Relaxed structures: Li8SnGeO8

Shear strain was applied to Li8SnGeO8 between [010] and [001]. The strain is the decrease of the right angle between them, in hundredths of a radian. Indices refer to the conventional cell of the ordered crystal (Amm2). Only the atoms relaxed in the strained cells.

Li8SnGeO8 (Amm2), relaxed in r2SCAN (VASP):
{"group": "Amm2", "cell": {"a": 6.194, "b": 7.944, "c": 7.289}, "sites": [["Ge", "2b", 0.5, 0, 0.6561], ["Li", "4d", 0, 0.1452, 0.7355], ["Li", "4e", 0.5, 0.1465, 0.2691], ["Li", "8f", 0.2585, 0.1585, 0.9985], ["O", "4c", 0.2591, 0, 0.7899], ["O", "4c", 0.2649, 0, 0.1983], ["O", "4d", 0, 0.2164, 0.4762], ["O", "4e", 0.5, 0.1923, 0.533], ["Sn", "2a", 0, 0, 0.3458]]}

Li8SnGeO8 (Amm2), +1.5% shear strain between [010] and [001], relaxed in r2SCAN (VASP):
{"group": "Pm", "cell": {"a": 5.351, "b": 6.194, "c": 5.431, "beta": 94.92}, "sites": [["Ge", "1b", 0.3445, 0.5, 0.3433], ["Li", "1a", 0.1209, 0, 0.4074], ["Li", "1a", 0.4118, 0, 0.1156], ["Li", "1b", 0.5824, 0.5, 0.877], ["Li", "1b", 0.8772, 0.5, 0.5869], ["Li", "2c", 0.1583, 0.2581, 0.8422], ["Li", "2c", 0.8435, 0.2589, 0.1619], ["O", "1a", 0.3042, 0, 0.7376], ["O", "1a", 0.7428, 0, 0.3105], ["O", "1b", 0.2714, 0.5, 0.6558], ["O", "1b", 0.6634, 0.5, 0.2789], ["O", "2c", 0.2127, 0.2591, 0.2076], ["O", "2c", 0.799, 0.2647, 0.8048], ["Sn", "1a", 0.6544, 0, 0.654]]}

Li8SnGeO8 (Amm2), +1.5% shear strain between [010] and [001], relaxed in PBEsol (VASP):
{"group": "Pm", "cell": {"a": 5.371, "b": 6.199, "c": 5.451, "beta": 94.88}, "sites": [["Ge", "1b", 0.3443, 0.5, 0.3432], ["Li", "1a", 0.1197, 0, 0.4093], ["Li", "1a", 0.4127, 0, 0.1181], ["Li", "1b", 0.5809, 0.5, 0.8771], ["Li", "1b", 0.8773, 0.5, 0.5851], ["Li", "2c", 0.1597, 0.2588, 0.842], ["Li", "2c", 0.8427, 0.2588, 0.1607], ["O", "1a", 0.3054, 0, 0.7391], ["O", "1a", 0.743, 0, 0.3113], ["O", "1b", 0.2718, 0.5, 0.6553], ["O", "1b", 0.6622, 0.5, 0.2774], ["O", "2c", 0.2119, 0.259, 0.2077], ["O", "2c", 0.7999, 0.2648, 0.8045], ["Sn", "1a", 0.6543, 0, 0.6542]]}

Li8SnGeO8 (Amm2), +3% shear strain between [010] and [001], relaxed in r2SCAN (VASP):
{"group": "Pm", "cell": {"a": 5.31, "b": 6.194, "c": 5.472, "beta": 94.92}, "sites": [["Ge", "1b", 0.3452, 0.5, 0.3428], ["Li", "1a", 0.1205, 0, 0.4055], ["Li", "1a", 0.4117, 0, 0.1167], ["Li", "1b", 0.5808, 0.5, 0.8783], ["Li", "1b", 0.8789, 0.5, 0.5895], ["Li", "2c", 0.1587, 0.2589, 0.8413], ["Li", "2c", 0.8433, 0.2582, 0.1613], ["O", "1a", 0.301, 0, 0.7354], ["O", "1a", 0.7436, 0, 0.3132], ["O", "1b", 0.27, 0.5, 0.6528], ["O", "1b", 0.667, 0.5, 0.2815], ["O", "2c", 0.2142, 0.2593, 0.2056], ["O", "2c", 0.7972, 0.2646, 0.8068], ["Sn", "1a", 0.6544, 0, 0.6543]]}

Li8SnGeO8 (Amm2), +3% shear strain between [010] and [001], relaxed in PBEsol (VASP):
{"group": "Pm", "cell": {"a": 5.33, "b": 6.199, "c": 5.492, "beta": 94.88}, "sites": [["Ge", "1b", 0.3448, 0.5, 0.3428], ["Li", "1a", 0.1207, 0, 0.4078], ["Li", "1a", 0.4144, 0, 0.1175], ["Li", "1b", 0.5787, 0.5, 0.8767], ["Li", "1b", 0.8771, 0.5, 0.5872], ["Li", "2c", 0.1594, 0.2589, 0.8418], ["Li", "2c", 0.843, 0.2588, 0.1612], ["O", "1a", 0.3023, 0, 0.7368], ["O", "1a", 0.7446, 0, 0.314], ["O", "1b", 0.2693, 0.5, 0.6521], ["O", "1b", 0.6657, 0.5, 0.2806], ["O", "2c", 0.2139, 0.2591, 0.2056], ["O", "2c", 0.7977, 0.2647, 0.8067], ["Sn", "1a", 0.6544, 0, 0.6541]]}

Li8SnGeO8 (Amm2), +4.5% shear strain between [010] and [001], relaxed in r2SCAN (VASP):
{"group": "Pm", "cell": {"a": 5.27, "b": 6.194, "c": 5.512, "beta": 94.92}, "sites": [["Ge", "1b", 0.3458, 0.5, 0.3423], ["Li", "1a", 0.1208, 0, 0.4042], ["Li", "1a", 0.4138, 0, 0.1167], ["Li", "1b", 0.5779, 0.5, 0.8769], ["Li", "1b", 0.8782, 0.5, 0.5917], ["Li", "2c", 0.1584, 0.2589, 0.8413], ["Li", "2c", 0.844, 0.2585, 0.1616], ["O", "1a", 0.2978, 0, 0.7328], ["O", "1a", 0.7454, 0, 0.3158], ["O", "1b", 0.2676, 0.5, 0.6495], ["O", "1b", 0.6707, 0.5, 0.285], ["O", "2c", 0.2164, 0.2594, 0.2036], ["O", "2c", 0.795, 0.2645, 0.809], ["Sn", "1a", 0.6546, 0, 0.6542]]}

Li8SnGeO8 (Amm2), +4.5% shear strain between [010] and [001], relaxed in PBEsol (VASP):
{"group": "Pm", "cell": {"a": 5.29, "b": 6.199, "c": 5.532, "beta": 94.88}, "sites": [["Ge", "1b", 0.3453, 0.5, 0.3422], ["Li", "1a", 0.1219, 0, 0.4061], ["Li", "1a", 0.4162, 0, 0.1171], ["Li", "1b", 0.5764, 0.5, 0.876], ["Li", "1b", 0.8767, 0.5, 0.5893], ["Li", "2c", 0.159, 0.2588, 0.8413], ["Li", "2c", 0.8432, 0.2588, 0.1618], ["O", "1a", 0.2992, 0, 0.7342], ["O", "1a", 0.7461, 0, 0.3167], ["O", "1b", 0.267, 0.5, 0.6489], ["O", "1b", 0.6693, 0.5, 0.284], ["O", "2c", 0.2159, 0.2592, 0.2035], ["O", "2c", 0.7954, 0.2646, 0.809], ["Sn", "1a", 0.6547, 0, 0.6542]]}
